Relaxed structures from a DFT study of interstitial C in HfSiO4 (I41/amd)

They can include metastable forms and reference structures, such as a clean host or a free molecule. Learned potentials proposed many of the starting structures, and made any amorphous part.

A periodic cell (1 C, 16 Hf, 64 O and 16 Si atoms, charge +2), relaxed in r2SCAN:
97
Lattice="6.5812 -6.5812 5.9708 6.5812 6.5812 5.9708 -6.5812 -6.5812 5.9708" pbc="T T T"
O -1.322 -1.908 2.647
O 1.176 -1.669 2.608
Si -0.089 -1.375 3.644
Hf 3.381 1.563 3.887
O 3.251 -2.866 4.131
O 3.213 -0.45 4.185
O -0.035 -2.723 4.78
O 0.059 -0.382 4.973
Hf -0.005 -4.79 5.196
Si 3.225 -1.687 5.234
O 2.062 -4.905 5.64
O -4.58 -5.127 5.675
O -2.109 -4.869 5.676
O 4.491 -4.913 5.652
O 2.095 1.632 5.693
O 4.529 1.596 5.692
O 4.468 -1.668 6.276
O 2.066 -1.696 6.359
Hf 6.477 -1.551 6.588
Si -3.339 -5.034 6.69
Si 3.274 -4.949 6.729
Hf 0.012 -1.619 6.692
Hf 6.541 4.84 6.721
Si 3.298 1.614 6.775
O -0.024 -6.119 7.109
O -0.007 -3.683 7.125
O 6.768 -3.638 7.071
O 6.578 2.812 7.088
O 6.626 0.408 7.172
O 6.277 -6.219 7.337
O 3.251 -6.186 7.785
O 3.304 -3.75 7.83
O 3.295 0.396 7.832
O 3.252 2.827 7.839
O -3.263 -6.109 7.88
Hf 3.25 -8.273 8.2
Hf -3.354 -8.237 8.2
Si -0.001 -4.913 8.189
Si 7.86 -3.628 8.227
Hf 3.264 -1.668 8.233
Si 6.566 1.651 8.227
O -1.272 -8.189 8.612
O 1.173 -8.194 8.6
C 6.063 -6.231 8.618
O -1.198 -1.599 8.64
O 5.381 -1.606 8.561
O 7.798 -2.018 8.74
O 1.226 -1.608 8.671
O 5.426 -5.233 9.185
O -1.224 -4.87 9.273
O 1.208 -4.936 9.287
O 5.347 1.663 9.301
O 7.789 1.693 9.291
O 7.895 -4.71 9.39
Si -0.047 -8.205 9.662
Hf 3.269 -4.97 9.679
Si 0.013 -1.596 9.739
Hf 3.264 1.633 9.713
Hf 9.848 1.681 9.722
Si 6.458 -1.641 9.755
O 3.299 -7.038 10.113
O 3.315 -2.883 10.12
O 9.948 -2.877 10.063
O 3.311 -0.443 10.121
O 9.825 -0.435 10.101
O 3.153 -9.479 10.19
O -0.06 -6.978 10.748
O 6.604 -0.391 10.741
O -0.047 -9.412 10.751
O -0.007 -2.851 10.776
O 6.398 -2.872 10.79
O -0.044 -0.406 10.856
Hf -0.052 -11.488 11.207
Si 3.23 -8.23 11.221
Hf 0.033 -4.909 11.186
Si 3.274 -1.657 11.197
Si 9.848 -1.679 11.174
Hf 6.591 -4.919 11.286
O 2.079 -4.943 11.592
O 4.509 -4.935 11.575
O 8.609 -1.714 12.224
O 4.46 -8.241 12.312
O 2.028 -8.115 12.326
O 11.05 -1.675 12.263
O 2.042 -1.644 12.26
O 4.473 -1.603 12.289
Si 3.3 -4.9 12.663
Hf 6.545 -1.6 12.695
O 6.565 -3.692 13.126
O 6.559 -6.118 13.159
O 2.883 -10.267 13.655
O 3.291 -3.699 13.747
O 3.293 -6.103 13.774
Hf 3.418 -8.075 14.184
Si 6.562 -4.897 14.221
O 5.339 -4.907 15.293
O 7.767 -4.917 15.308

A periodic cell (16 Hf, 64 O and 16 Si atoms), relaxed in HSE06:
96
Lattice="6.5812 -6.5812 5.9708 6.5812 6.5812 5.9708 -6.5812 -6.5812 5.9708" pbc="T T T"
O -1.211 -1.645 2.656
O 1.211 -1.645 2.656
Si 0 -1.645 3.732
Hf 3.291 1.645 3.732
O 3.291 -2.856 4.148
O 3.291 -0.435 4.148
O 0 -2.856 4.808
O 0 -0.435 4.808
Hf 0 -4.936 5.224
Si 3.291 -1.645 5.224
O -4.501 -4.936 5.641
O -2.08 -4.936 5.641
O 2.08 -4.936 5.641
O 4.501 -4.936 5.641
O 2.08 1.645 5.641
O 4.501 1.645 5.641
O 2.08 -1.645 6.301
O 4.501 -1.645 6.301
Si -3.291 -4.936 6.717
Si 3.291 -4.936 6.717
Hf 0 -1.645 6.717
Hf 6.581 -1.645 6.717
Si 3.291 1.645 6.717
Hf 6.581 4.936 6.717
O 0 -6.146 7.134
O 6.581 -6.146 7.134
O 0 -3.725 7.134
O 6.581 -3.725 7.134
O 6.581 0.435 7.134
O 6.581 2.856 7.134
O -3.291 -6.147 7.793
O 3.291 -6.147 7.793
O -3.291 -3.725 7.793
O 3.29 -3.725 7.793
O 3.29 0.435 7.793
O 3.291 2.856 7.793
Hf -3.291 -8.226 8.21
Hf 3.291 -8.227 8.21
Si 0 -4.936 8.21
Si 6.581 -4.936 8.21
Hf 3.291 -1.645 8.21
Si 6.581 1.645 8.21
O -1.211 -8.227 8.626
O 1.211 -8.227 8.626
O -1.211 -1.645 8.626
O 1.211 -1.645 8.626
O 5.371 -1.645 8.626
O 7.792 -1.645 8.626
O -1.211 -4.936 9.286
O 1.211 -4.936 9.286
O 5.371 -4.936 9.286
O 7.792 -4.936 9.286
O 5.371 1.645 9.286
O 7.792 1.645 9.286
Si 0 -8.227 9.703
Hf 3.291 -4.936 9.702
Si 0 -1.645 9.703
Si 6.581 -1.645 9.703
Hf 3.29 1.645 9.703
Hf 9.872 1.645 9.702
O 3.291 -9.437 10.119
O 3.291 -7.016 10.119
O 3.291 -2.856 10.119
O 9.872 -2.856 10.119
O 3.291 -0.435 10.119
O 9.872 -0.435 10.119
O 0 -9.437 10.779
O 0 -7.016 10.779
O 0 -2.856 10.779
O 6.581 -2.856 10.779
O 0 -0.435 10.779
O 6.581 -0.435 10.779
Hf 0 -11.517 11.195
Si 3.291 -8.226 11.195
Hf 0 -4.936 11.195
Hf 6.581 -4.936 11.195
Si 3.291 -1.645 11.195
Si 9.872 -1.645 11.195
O 2.08 -4.936 11.612
O 4.501 -4.936 11.612
O 2.08 -8.227 12.271
O 4.501 -8.227 12.271
O 2.08 -1.645 12.271
O 4.501 -1.645 12.271
O 8.661 -1.645 12.271
O 11.083 -1.645 12.271
Si 3.291 -4.936 12.688
Hf 6.581 -1.645 12.688
O 6.581 -6.146 13.104
O 6.581 -3.725 13.104
O 3.29 -6.147 13.764
O 3.291 -3.725 13.764
Hf 3.291 -8.227 14.181
Si 6.581 -4.936 14.181
O 5.371 -4.936 15.257
O 7.792 -4.936 15.257

A periodic cell (1 C, 16 Hf, 64 O and 16 Si atoms, charge +4), relaxed in HSE06:
97
Lattice="6.5812 -6.5812 5.9708 6.5812 6.5812 5.9708 -6.5812 -6.5812 5.9708" pbc="T T T"
O -1.163 -1.648 2.649
O 1.25 -1.589 2.672
Hf 3.171 1.787 3.713
Si 0.035 -1.627 3.752
O 3.294 -2.835 4.069
O 3.711 -0.425 4.221
O 0.028 -2.84 4.829
O 0.021 -0.408 4.818
Hf 0.041 -4.914 5.228
Si 3.353 -1.751 5.246
O -4.497 -4.97 5.569
O 2.096 -4.895 5.63
O 2.1 1.674 5.617
O 4.537 1.709 5.573
O -2.053 -5.013 5.663
O 4.508 -4.928 5.658
O 4.579 -1.809 6.281
O 2.12 -1.592 6.251
Si -3.312 -4.976 6.7
Si 3.282 -4.94 6.727
Hf 0.008 -1.631 6.716
Si 3.343 1.667 6.685
Hf 6.575 4.947 6.719
Hf 6.624 -1.584 6.751
O 0.196 -6.188 7.128
O 6.599 -3.706 7.08
O 6.566 -6.142 7.15
O -0.044 -3.734 7.161
O 6.627 0.472 7.164
O 6.643 2.894 7.166
O -3.386 -6.165 7.817
O 3.264 -6.16 7.796
O -3.279 -3.74 7.782
O 3.262 -3.732 7.798
O 3.315 0.452 7.772
O 3.411 2.861 7.785
Hf -3.358 -8.306 8.053
Hf 3.401 -8.236 8.208
Si 0.111 -4.967 8.166
Si 6.559 -4.889 8.194
Hf 3.303 -1.66 8.195
Si 6.644 1.676 8.241
O -1.254 -8.025 8.522
O 1.22 -1.67 8.592
O -1.207 -1.624 8.619
O 5.384 -1.6 8.596
O 7.809 -1.627 8.599
O 1.264 -8.665 8.801
O -1.219 -5.341 9.168
O 5.361 -4.901 9.267
O 7.769 -4.905 9.28
O 5.435 1.665 9.316
O 7.844 1.679 9.306
O 1.183 -4.889 9.352
C 0.927 -9.596 9.544
Si -1.26 -6.948 9.685
Hf 3.302 -4.95 9.69
Si 0.014 -1.652 9.675
Si 6.593 -1.619 9.672
Hf 3.448 1.627 9.689
Hf 9.88 1.628 9.711
O 3.36 -9.477 10.145
O 3.283 -7.049 10.073
O 3.296 -2.87 10.078
O 9.871 -2.819 10.11
O 3.244 -0.429 10.062
O 9.847 -0.416 10.14
O 0.284 -9.548 10.611
O 6.596 -2.837 10.741
O -0.175 -6.944 10.84
O -0.055 -2.857 10.763
O 0.08 -0.43 10.752
O 6.591 -0.416 10.763
Si 3.264 -1.649 11.125
Si 3.317 -8.227 11.189
Hf 6.567 -4.919 11.16
Si 9.848 -1.616 11.221
Hf -0.04 -11.627 11.296
Hf 0.094 -4.845 11.317
O 2.115 -4.958 11.625
O 4.527 -5.012 11.58
O 2.077 -8.212 12.239
O 2.054 -1.696 12.219
O 4.476 -1.621 12.197
O 4.518 -8.195 12.277
O 8.655 -1.672 12.332
O 11.098 -1.606 12.265
Hf 6.538 -1.623 12.576
Si 3.342 -4.981 12.677
O 6.392 -3.67 13.036
O 6.684 -6.113 13.144
O 3.367 -3.751 13.728
O 3.327 -6.157 13.784
Si 6.455 -4.863 14.098
Hf 3.309 -8.205 14.163
O 7.772 -4.343 15.125
O 5.419 -4.977 15.308

A periodic cell (1 C, 16 Hf, 64 O and 16 Si atoms, charge +3, net moment 1 μB), relaxed in HSE06:
97
Lattice="6.5812 -6.5812 5.9708 6.5812 6.5812 5.9708 -6.5812 -6.5812 5.9708" pbc="T T T"
O -1.174 -1.654 2.642
O 1.239 -1.587 2.66
Si 0.026 -1.635 3.741
Hf 3.159 1.8 3.721
O 3.279 -2.814 4.065
O 3.69 -0.398 4.248
O 0.03 -2.843 4.821
O 0.016 -0.414 4.797
Hf 0.032 -4.923 5.215
Si 3.346 -1.743 5.252
O -4.476 -4.955 5.627
O 2.109 -4.9 5.626
O 4.535 -4.92 5.634
O 2.109 1.632 5.61
O 4.54 1.749 5.579
O -2.042 -5.004 5.678
O 4.576 -1.815 6.277
O 2.114 -1.592 6.255
Si -3.28 -4.97 6.726
Si 3.313 -4.942 6.708
Hf 0.002 -1.618 6.709
Si 3.345 1.656 6.688
Hf 6.568 4.962 6.708
Hf 6.625 -1.596 6.753
O 0.18 -6.194 7.125
O 6.587 -6.138 7.119
O 6.616 -3.702 7.054
O -0.026 -3.733 7.16
O 6.624 0.47 7.171
O 6.645 2.895 7.17
O 3.394 0.418 7.734
O -3.366 -6.165 7.835
O 3.287 -6.162 7.784
O -3.26 -3.731 7.801
O 3.275 -3.734 7.786
O 3.312 2.852 7.79
Hf -3.373 -8.309 8.051
Hf 3.388 -8.241 8.222
Si 0.12 -4.969 8.159
Si 6.567 -4.891 8.163
Hf 3.308 -1.656 8.197
Si 6.624 1.675 8.252
O -1.294 -8.005 8.545
O 1.222 -1.65 8.594
O -1.209 -1.641 8.617
O 5.392 -1.632 8.6
O 7.812 -1.634 8.609
O 1.197 -8.403 8.81
O -1.223 -5.315 9.167
O 5.369 -4.902 9.245
O 1.192 -4.908 9.346
O 7.77 -4.899 9.267
O 5.407 1.674 9.311
O 7.839 1.672 9.306
C 0.576 -9.269 9.451
Si -1.296 -6.908 9.694
Hf 3.318 -4.949 9.676
Si 0.013 -1.658 9.672
Si 6.596 -1.634 9.682
Hf 3.341 1.62 9.696
Hf 9.908 1.639 9.709
O 3.327 -9.458 10.122
O 3.311 -7.033 10.085
O 3.287 -2.88 10.076
O 9.854 -2.81 10.116
O 3.293 -0.448 10.071
O 9.865 -0.412 10.138
O 0.302 -9.429 10.649
O -0.208 -6.919 10.845
O -0.037 -2.873 10.75
O 6.6 -2.848 10.758
O 0.021 -0.464 10.777
O 6.592 -0.43 10.769
Si 3.282 -1.664 11.13
Hf 0.033 -11.613 11.189
Si 3.309 -8.229 11.184
Hf 6.573 -4.934 11.186
Si 9.852 -1.609 11.223
Hf 0.105 -4.841 11.33
O 2.123 -4.968 11.627
O 4.53 -4.962 11.574
O 2.06 -1.687 12.211
O 4.487 -1.663 12.212
O 2.086 -8.183 12.254
O 4.515 -8.219 12.269
O 8.659 -1.653 12.33
O 11.091 -1.636 12.273
Hf 6.56 -1.65 12.6
Si 3.353 -4.974 12.677
O 6.584 -6.128 13.087
O 6.573 -3.706 13.07
O 3.347 -3.745 13.728
O 3.345 -6.153 13.78
Hf 3.312 -8.197 14.162
Si 6.607 -4.914 14.169
O 7.847 -5.005 15.224
O 5.416 -4.919 15.278

A periodic cell (1 C, 16 Hf, 64 O and 16 Si atoms, charge +2), relaxed in HSE06:
97
Lattice="6.5812 -6.5812 5.9708 6.5812 6.5812 5.9708 -6.5812 -6.5812 5.9708" pbc="T T T"
O -1.205 -1.644 2.659
O 1.221 -1.575 2.671
Hf 3.165 1.794 3.728
Si 0.001 -1.621 3.753
O 3.265 -2.81 4.062
O 3.706 -0.397 4.256
O 0.026 -2.82 4.834
O 0.008 -0.395 4.814
Hf 0.037 -4.888 5.218
Si 3.344 -1.741 5.251
O 2.113 -4.892 5.625
O 2.125 1.627 5.604
O 4.547 1.754 5.586
O -4.463 -4.966 5.654
O -2.031 -5.007 5.691
O 4.536 -4.934 5.654
O 4.578 -1.839 6.266
O 2.117 -1.575 6.261
Si -3.265 -4.971 6.74
Si 3.308 -4.949 6.715
Hf 6.633 -1.615 6.712
Hf 0.006 -1.499 6.746
Si 3.351 1.64 6.692
Hf 6.548 4.965 6.727
O 0.185 -6.159 7.123
O 6.589 -6.137 7.139
O 6.625 -3.7 7.058
O -0.025 -3.689 7.177
O 6.628 0.465 7.166
O 6.642 2.893 7.171
O 3.433 0.396 7.721
O -3.364 -6.163 7.85
O 3.265 -6.17 7.789
O -3.24 -3.729 7.808
O 3.269 -3.739 7.79
O 3.283 2.829 7.797
Hf -3.382 -8.308 8.051
Hf 3.311 -8.262 8.232
Si 0.121 -4.936 8.16
Si 6.57 -4.886 8.173
Hf 3.316 -1.659 8.201
Si 6.63 1.669 8.253
O -1.314 -7.994 8.524
O -1.204 -1.601 8.623
O 1.23 -1.631 8.614
O 5.399 -1.625 8.577
O 7.82 -1.616 8.593
O 1.147 -8.528 8.726
O -1.215 -5.316 9.173
O 5.361 -4.897 9.239
C 0.52 -9.52 9.292
O 7.777 -4.889 9.27
O 5.413 1.681 9.311
O 7.85 1.685 9.301
O 1.192 -4.899 9.351
Si -1.278 -6.919 9.685
Hf 3.317 -4.96 9.679
Si 0.014 -1.641 9.685
Si 6.6 -1.606 9.663
Hf 3.33 1.598 9.713
Hf 9.937 1.636 9.712
O 3.331 -9.474 10.129
O 3.272 -7.046 10.084
O 3.285 -2.892 10.082
O 9.869 -2.81 10.111
O 3.328 -0.468 10.076
O 9.87 -0.413 10.138
O 0.306 -9.508 10.563
O -0.049 -2.879 10.739
O 6.603 -2.823 10.722
O -0.196 -6.928 10.841
O 0.001 -0.482 10.821
O 6.596 -0.403 10.753
Si 3.282 -1.678 11.136
Hf 0.043 -11.611 11.189
Si 3.306 -8.241 11.182
Hf 6.569 -4.91 11.22
Si 9.861 -1.61 11.219
Hf 0.103 -4.842 11.327
O 2.117 -4.96 11.638
O 4.512 -4.988 11.556
O 2.053 -1.695 12.214
O 4.481 -1.66 12.216
O 2.092 -8.204 12.257
O 4.516 -8.196 12.268
O 11.078 -1.653 12.29
O 8.657 -1.645 12.304
Hf 6.57 -1.629 12.594
Si 3.356 -4.977 12.679
O 6.522 -3.671 12.945
O 6.618 -6.008 13.136
O 3.369 -3.744 13.725
O 3.331 -6.153 13.78
Hf 3.314 -8.192 14.161
Si 6.673 -4.666 14.268
O 7.898 -5.2 15.265
O 5.411 -4.953 15.302

A periodic cell (1 C, 16 Hf, 64 O and 16 Si atoms, charge +1, net moment 1 μB), relaxed in HSE06:
97
Lattice="6.5812 -6.5812 5.9708 6.5812 6.5812 5.9708 -6.5812 -6.5812 5.9708" pbc="T T T"
O 0.077 0.076 0.842
C 0.617 0.203 2.031
O -1.243 -1.719 2.589
O 1.084 -1.027 2.595
Si -0.138 -1.503 3.723
Hf 3.331 1.683 3.77
O 3.197 -2.814 4.097
O 3.307 -0.408 4.137
O 0.091 -2.767 4.698
O -0.123 -0.331 4.82
Hf 0.013 -4.899 5.193
Si 3.275 -1.626 5.209
O -4.502 -4.971 5.638
O -2.073 -4.908 5.628
O 2.097 -4.925 5.632
O 4.524 -4.944 5.626
O 4.538 1.653 5.645
O 2.104 1.586 5.718
O 4.497 -1.691 6.276
O 2.069 -1.593 6.281
Hf 6.464 4.683 6.451
Si -3.286 -4.93 6.712
Si 3.316 -4.94 6.71
Hf 6.564 -1.713 6.73
Hf -0.013 -1.62 6.669
Si 3.334 1.623 6.745
O 0 -6.128 7.101
O 6.619 -3.852 7.134
O 0.013 -3.711 7.078
O 6.572 0.364 7.13
O 6.635 2.78 7.114
O 3.348 -6.155 7.785
O -3.265 -6.136 7.801
O -3.307 -3.72 7.788
O 3.3 -3.73 7.787
O 3.364 0.415 7.823
O 3.309 2.848 7.803
Hf -3.236 -8.203 8.194
Hf 3.257 -8.239 8.197
Si 0.017 -4.918 8.174
Hf 3.28 -1.659 8.206
Si 6.587 1.575 8.205
Si 6.729 -4.728 8.483
O -1.241 -1.706 8.515
O -1.222 -8.242 8.629
O 1.195 -8.231 8.621
O 1.205 -1.698 8.552
O 5.357 -1.683 8.62
O 7.766 -1.686 8.644
O -1.192 -4.954 9.259
O 1.229 -4.967 9.252
O 7.798 1.628 9.275
O 5.379 1.656 9.277
O 5.396 -4.758 9.384
O 7.862 -4.457 9.576
Si -0.034 -1.709 9.571
Si -0.003 -8.281 9.704
Hf 3.316 -4.929 9.704
Si 6.549 -1.615 9.72
Hf 3.304 1.633 9.712
Hf 9.866 1.649 9.694
O 3.242 -9.445 10.104
O 3.293 -7.018 10.098
O 3.256 -2.864 10.117
O 9.925 -2.834 10.1
O 3.252 -0.448 10.13
O 9.837 -0.42 10.094
O -0.04 -2.95 10.643
O -0.084 -0.505 10.613
O -0.002 -9.49 10.784
O -0.014 -7.073 10.779
O 6.565 -0.371 10.754
O 6.479 -2.759 10.874
Hf 0.024 -5.048 11.146
Hf 0.012 -11.578 11.15
Si 3.259 -8.232 11.176
Si 3.245 -1.662 11.203
Si 9.816 -1.629 11.163
Hf 6.583 -4.834 11.314
O 2.068 -4.961 11.594
O 4.489 -4.905 11.642
O 4.487 -8.245 12.223
O 11.027 -1.68 12.231
O 2.053 -8.229 12.267
O 2.034 -1.733 12.285
O 4.46 -1.61 12.291
O 8.62 -1.633 12.255
Si 3.266 -4.927 12.692
Hf 6.557 -1.597 12.686
O 6.572 -6.143 13.13
O 6.59 -3.697 13.15
O 3.276 -6.144 13.76
O 3.244 -3.708 13.769
Hf 3.266 -8.228 14.15
Si 6.582 -4.935 14.199
O 7.797 -4.956 15.265
O 5.36 -4.912 15.254

A periodic cell (1 C, 16 Hf, 64 O and 16 Si atoms), relaxed in HSE06:
97
Lattice="6.5812 -6.5812 5.9708 6.5812 6.5812 5.9708 -6.5812 -6.5812 5.9708" pbc="T T T"
O 1.247 -1.875 2.749
O -1.257 -1.922 2.757
Si -0.007 -1.694 3.764
Hf 3.295 1.662 3.75
O 3.289 -0.427 4.135
O 3.334 -2.859 4.162
O -0.013 -0.414 4.755
O 0.009 -2.868 4.882
Si 3.301 -1.635 5.222
Hf 0.003 -4.939 5.254
O -4.519 -4.906 5.597
O 4.535 -4.925 5.609
O 4.516 1.631 5.642
O -2.092 -4.954 5.66
O 2.103 -4.959 5.658
O 2.09 1.623 5.667
O 2.083 -1.624 6.284
O 4.509 -1.627 6.304
O 6.658 -6.386 6.451
Si -3.331 -4.931 6.708
Si 3.338 -4.934 6.711
Hf -0.002 -1.669 6.709
Hf 6.58 -1.65 6.709
Si 3.307 1.635 6.728
Hf 6.578 4.718 6.889
O 0.002 -6.149 7.144
O 6.58 -3.75 7.09
O 0.004 -3.747 7.115
O 6.584 2.716 7.13
O 6.58 0.358 7.16
C 6.55 -6.391 7.697
O -3.396 -6.14 7.798
O 3.403 -6.138 7.807
O -3.317 -3.723 7.79
O 3.313 -3.722 7.787
O 3.301 0.429 7.812
O 3.331 2.858 7.786
Hf -3.29 -8.241 8.216
Hf 3.291 -8.241 8.221
Si -0.001 -4.928 8.209
Hf 3.275 -1.651 8.21
Si 6.583 1.544 8.249
Si 6.565 -4.698 8.376
O -1.213 -8.193 8.606
O 1.213 -8.192 8.607
O -1.221 -1.783 8.552
O 1.215 -1.768 8.557
O 5.365 -1.672 8.643
O 7.795 -1.673 8.641
O -1.215 -4.914 9.282
O 1.21 -4.913 9.285
O 5.37 1.608 9.315
O 7.795 1.61 9.315
O 5.339 -4.694 9.405
O 7.808 -4.729 9.389
Si -0.007 -1.615 9.628
Si -0.001 -8.162 9.677
Hf 3.279 -4.917 9.728
Si 6.581 -1.637 9.714
Hf 3.295 1.653 9.704
Hf 9.872 1.651 9.704
O 3.237 -9.44 10.13
O 3.295 -7.008 10.108
O 3.246 -2.854 10.139
O 9.911 -2.856 10.143
O 3.232 -0.433 10.127
O 9.928 -0.436 10.121
O -0.026 -0.155 10.194
O 0 -9.355 10.769
O -0.002 -6.958 10.759
O 6.589 -2.82 10.819
O -0.003 -2.747 10.806
O 6.583 -0.419 10.783
Hf 0.006 -11.423 10.984
Si 3.277 -8.218 11.192
Hf -0.002 -4.919 11.177
Hf 6.577 -4.912 11.248
Si 3.248 -1.64 11.213
Si 9.916 -1.637 11.213
O 2.061 -4.952 11.614
O 4.487 -4.954 11.645
O 2.069 -8.207 12.274
O 4.495 -8.215 12.253
O 2.052 -1.665 12.314
O 4.482 -1.624 12.272
O 8.687 -1.62 12.277
O 11.118 -1.642 12.311
Si 3.268 -4.946 12.703
Hf 6.583 -1.631 12.667
O 6.576 -6.152 13.11
O 6.584 -3.708 13.05
O 3.28 -6.154 13.784
O 3.243 -3.725 13.763
Si 6.579 -4.907 14.141
Hf 3.301 -8.234 14.177
O 5.335 -4.734 15.159
O 7.825 -4.749 15.159

A periodic cell (1 C, 16 Hf, 64 O and 16 Si atoms, charge -1, net moment 1 μB), relaxed in HSE06:
97
Lattice="6.5812 -6.5812 5.9708 6.5812 6.5812 5.9708 -6.5812 -6.5812 5.9708" pbc="T T T"
O 1.168 -1.745 2.649
O -1.238 -1.612 2.652
Si -0.023 -1.657 3.726
Hf 3.32 1.621 3.718
O 3.257 -2.882 4.197
O 3.176 -0.435 4.222
O -0.051 -2.859 4.816
O 0.001 -0.437 4.797
Hf -0.05 -4.931 5.235
Si 3.243 -1.661 5.254
O -4.583 -4.648 5.486
O -2.145 -4.864 5.597
O 2.039 -4.932 5.642
O 4.47 -4.932 5.634
O 4.49 1.617 5.641
O 2.055 1.653 5.642
O 2.042 -1.678 6.341
O 4.47 -1.637 6.316
Si -3.428 -4.788 6.602
Si 3.258 -4.928 6.709
Hf -0.031 -1.642 6.716
Hf 6.552 -1.632 6.707
Si 3.27 1.641 6.703
Hf 6.59 4.939 6.726
O 6.594 -6.126 7.114
O -0.034 -3.717 7.124
O 6.549 -3.703 7.139
O 6.577 0.431 7.13
O 6.527 2.85 7.13
O 0.022 -6.135 7.158
C -3.698 -6.249 7.566
O 3.278 -6.138 7.784
O -3.275 -3.682 7.779
O 3.28 -3.713 7.782
O 3.259 0.436 7.789
O 3.282 2.862 7.774
O -2.419 -6.258 8.114
Hf -3.292 -8.219 8.234
Hf 3.284 -8.207 8.188
Si -0.006 -4.907 8.227
Si 6.584 -4.923 8.204
Hf 3.265 -1.637 8.225
Si 6.553 1.642 8.207
O -1.173 -8.398 8.615
O 1.226 -8.217 8.637
O 1.185 -1.652 8.636
O -1.234 -1.622 8.63
O 5.348 -1.613 8.627
O 7.77 -1.631 8.625
O 1.236 -4.92 9.274
O 5.361 -4.947 9.272
O 7.774 -4.871 9.305
O 5.338 1.634 9.276
O 7.759 1.644 9.29
O -1.136 -4.728 9.381
Si 0 -8.238 9.699
Hf 3.289 -4.917 9.694
Si -0.025 -1.629 9.713
Si 6.558 -1.627 9.705
Hf 3.254 1.679 9.664
Hf 9.834 1.656 9.698
O 3.312 -9.388 10.072
O 3.276 -6.98 10.118
O 9.858 -2.859 10.115
O 3.318 -2.837 10.086
O 3.224 -0.406 10.147
O 9.845 -0.428 10.117
O -0.042 -6.996 10.745
O -0.026 -9.421 10.802
O -0.028 -2.823 10.804
O 6.553 -2.842 10.774
O -0.004 -0.403 10.771
O 6.548 -0.418 10.788
Hf -0.05 -11.498 11.165
Si 3.274 -8.201 11.179
Hf -0.003 -4.904 11.2
Hf 6.579 -4.929 11.175
Si 3.258 -1.647 11.2
Si 9.854 -1.648 11.19
O 2.071 -4.922 11.604
O 4.491 -4.922 11.606
O 2.019 -1.831 12.207
O 2.055 -8.219 12.252
O 4.479 -8.206 12.264
O 4.484 -1.661 12.259
O 8.637 -1.644 12.263
O 11.07 -1.632 12.262
Si 3.278 -4.931 12.684
Hf 6.553 -1.647 12.699
O 6.536 -6.154 13.087
O 6.572 -3.734 13.065
O 3.266 -6.157 13.749
O 3.271 -3.751 13.785
Hf 3.269 -8.214 14.191
Si 6.54 -4.935 14.151
O 5.337 -4.931 15.242
O 7.759 -4.934 15.202

A periodic cell (1 C, 16 Hf, 64 O and 16 Si atoms, charge -2), relaxed in HSE06:
97
Lattice="6.5812 -6.5812 5.9708 6.5812 6.5812 5.9708 -6.5812 -6.5812 5.9708" pbc="T T T"
O 1.168 -1.753 2.652
O -1.238 -1.608 2.651
Hf 3.273 1.543 3.554
Si -0.021 -1.652 3.725
O 3.27 -2.903 4.209
O 3.203 -0.463 4.238
O -0.059 -2.855 4.814
O 0.008 -0.431 4.794
Hf -0.053 -4.929 5.237
Si 3.252 -1.685 5.261
O -4.571 -4.675 5.486
O -2.142 -4.921 5.587
O 2.042 -4.93 5.638
O 4.478 -4.943 5.639
O 2.042 1.632 5.655
O 4.529 1.592 5.695
O 2.042 -1.69 6.343
O 4.476 -1.655 6.33
Si -3.419 -4.868 6.623
Si 3.259 -4.935 6.707
Hf -0.032 -1.64 6.715
Hf 6.559 -1.63 6.711
Si 3.273 1.628 6.69
Hf 6.6 4.942 6.732
O 6.593 -6.122 7.127
O -0.041 -3.716 7.117
O 6.535 -3.7 7.132
O 6.595 0.425 7.142
O 6.539 2.856 7.135
O 0.063 -6.13 7.153
C -3.783 -6.185 7.702
O -3.235 -3.644 7.698
O 3.269 -6.152 7.773
O 3.274 -3.722 7.782
O 3.248 0.426 7.796
O 3.275 2.853 7.773
O -2.338 -6.238 8.121
Hf 3.286 -8.22 8.184
Hf -3.283 -8.141 8.218
Si -0.019 -4.904 8.229
Si 6.562 -4.91 8.211
Hf 3.265 -1.642 8.227
Si 6.558 1.644 8.206
O -1.163 -8.399 8.612
O 1.234 -8.221 8.637
O 1.185 -1.656 8.637
O -1.23 -1.611 8.629
O 5.346 -1.609 8.633
O 7.767 -1.638 8.623
O 5.323 -4.955 9.26
O 1.236 -4.921 9.264
O 7.706 -4.781 9.343
O 5.338 1.637 9.269
O 7.757 1.65 9.295
O -1.127 -4.68 9.39
Si 0.005 -8.235 9.697
Hf 3.274 -4.922 9.702
Si -0.024 -1.625 9.714
Si 6.558 -1.625 9.707
Hf 3.254 1.674 9.668
Hf 9.835 1.66 9.688
O 3.321 -9.396 10.077
O 3.269 -6.985 10.111
O 9.85 -2.861 10.079
O 3.314 -2.838 10.091
O 3.216 -0.414 10.135
O 9.847 -0.428 10.123
O -0.04 -6.997 10.746
O -0.018 -9.419 10.799
O -0.017 -2.809 10.814
O 6.528 -2.825 10.791
O -0.003 -0.396 10.771
O 6.564 -0.41 10.781
Hf -0.034 -11.493 11.173
Si 3.277 -8.202 11.178
Hf -0.03 -4.894 11.195
Hf 6.582 -4.915 11.178
Si 9.854 -1.673 11.172
Si 3.256 -1.642 11.202
O 2.063 -4.922 11.606
O 4.485 -4.923 11.611
O 2.052 -8.21 12.242
O 2.019 -1.82 12.208
O 4.49 -1.644 12.249
O 4.49 -8.178 12.251
O 8.639 -1.664 12.256
O 11.07 -1.649 12.255
Si 3.27 -4.922 12.691
Hf 6.549 -1.635 12.699
O 6.534 -6.156 13.095
O 6.569 -3.729 13.07
O 3.262 -6.155 13.752
O 3.267 -3.738 13.784
Hf 3.271 -8.231 14.185
Si 6.54 -4.932 14.152
O 5.341 -4.93 15.247
O 7.757 -4.928 15.204
